Relaxed structures: InSb

Films of InSb with (100) faces were cut to different thicknesses. Each has the bulk's composition, and bare surfaces. The in-plane lattice was held at the bulk's, and all atoms relaxed.

InSb (I-4m2), relaxed in PBEsol (VASP):
{"group": "I-4m2", "cell": {"a": 5.816, "c": 3.166}, "sites": [["In", "2d", 0, 0.5, 0.75], ["Sb", "2b", 0, 0, 0.5]]}

The (100) surface of InSb (I-4m2), 5.8 Å film, relaxed in PBEsol (VASP):
4
Lattice="3.1656 0 0 0 5.8156 0 0 0 15.9078" pbc="T T F"
Sb 1.978 2.908 6.155
In 1.976 0 7.062
In 0.394 2.908 8.846
Sb 0.395 0 9.752

The (100) surface of InSb (I-4m2), 8.7 Å film, relaxed in PBEsol (VASP):
6
Lattice="3.1656 0 0 0 5.8156 0 0 0 18.8156" pbc="T T F"
Sb 2.366 2.908 6.425
In 1.911 0 6.625
Sb 0.573 0 9.408
In 2.736 2.908 9.408
In 1.911 0 12.191
Sb 2.366 2.908 12.391

The (100) surface of InSb (I-4m2), 11.6 Å film, relaxed in PBEsol (VASP):
8
Lattice="3.1656 0 0 0 5.8156 0 0 0 21.7234" pbc="T T F"
Sb 1.979 2.908 6.101
In 1.98 0 6.927
In 0.386 2.908 8.83
Sb 0.398 0 9.641
Sb 1.981 2.908 12.082
In 1.969 0 12.894
In 0.397 2.908 14.796
Sb 0.397 0 15.623

The (100) surface of InSb (I-4m2), 14.5 Å film, relaxed in PBEsol (VASP):
10
Lattice="3.1656 0 0 0 5.8156 0 0 0 24.6312" pbc="T T F"
Sb 2.355 2.908 6.297
In 2.065 0 6.678
In 2.91 2.908 9.244
Sb 0.661 0 9.424
In 1.476 0 12.316
Sb 2.313 2.908 12.316
Sb 0.661 0 15.207
In 2.91 2.908 15.387
In 2.065 0 17.954
Sb 2.355 2.908 18.334
